Magnetic moments of Ti13Ta9Ni8 (R3m)

The starting structure is that of Ti13Co8Al9 (R3m), with Co replaced by Ni, and Al replaced by Ta.

Method
VASP relaxed the atoms and the lattice in PBE, with PBE PAW potentials (Ti_pv, Ni_pv, Ta_pv), a 520 eV cutoff, Gaussian smearing of 0.1 eV and 4×4×4 k-points along the computed cell's own vectors. The spins are collinear and spin–orbit coupling is left out, so no moment has an orbital part. An atom's moment is the part within a sphere round it, so the atoms' moments needn't add up to the cell's.

Computing times, on virtual CPUs of a shared server
Method | k-points | Work | Runs | Total CPU time
PBE (VASP) | 4×4×4 | 1 cell of 30 atoms, relaxed | 6 | 30 h
A total includes any relaxation, mostly from another method's geometry, and further runs for band edges, spin states, other properties or references, whose cells and meshes can differ.

The PBE formation energy is against the pure elements, each relaxed by the same method, and has no fitted corrections. In a test on known compounds, such values lay typically 0.05 eV per atom from measured enthalpies, and over 0.18 in one case of ten. It doesn't show whether the crystal is stable against other compounds.

Structure
The crystal is trigonal, R3m (No. 160, hexagonal axes), with a = 8.746 Å, c = 21.746 Å. These and the sites are of the conventional cell, and the computed one has 30 atoms.

Element | Site | Position | Spin moment in PBE (μB)
Ti | 9b | 0.5361, 0.0723, 0.2663 | 0.00
Ti | 9b | 0.1428, 0.2857, 0.0706 | 0.00
Ti | 3a | 0, 0, 0.6164 | 0.00
Ti | 9b | 0.0176, 0.5088, 0.1306 | 0.00
Ti | 9b | 0.2252, 0.1126, 0.2747 | 0.00
Ni | 9b | 0.3376, 0.1688, 0.1675 | 0.00
Ni | 9b | 0.1643, 0.3287, 0.3330 | 0.00
Ni | 3a | 0, 0, 0.4820 | 0.00
Ni | 3a | 0, 0, 0.0176 | 0.00
Ta | 3a | 0, 0, 0.8298 | 0.00
Ta | 9b | 0.4422, 0.2211, 0.0540 | 0.00
Ta | 3a | 0, 0, 0.3740 | 0.00
Ta | 9b | 0.1805, 0.3609, 0.2088 | 0.00
Ta | 3a | 0, 0, 0.1640 | 0.00

Results
Property | Method and value
Net spin moment of the 30-atom cell | PBE gives 0.00 μB
Formation energy | PBE gives −0.071 eV/atom
Volume | PBE gives 16.01 Å³ per atom

In PBE the state given has no atom with a moment of 0.1 μB or more, and no gap or one of under 0.1 eV. Its spins started with sizes of 1.5 μB on Ni. The crystal was first relaxed from a start with parallel spins, and two other patterns of signs were then tried at that geometry. Both ended with much the same moments as the first. An order that wasn't tried may lie lower. The relaxation kept the symmetry of the atoms and their starting spins. Any distortions of under 0.02 Å were then averaged out.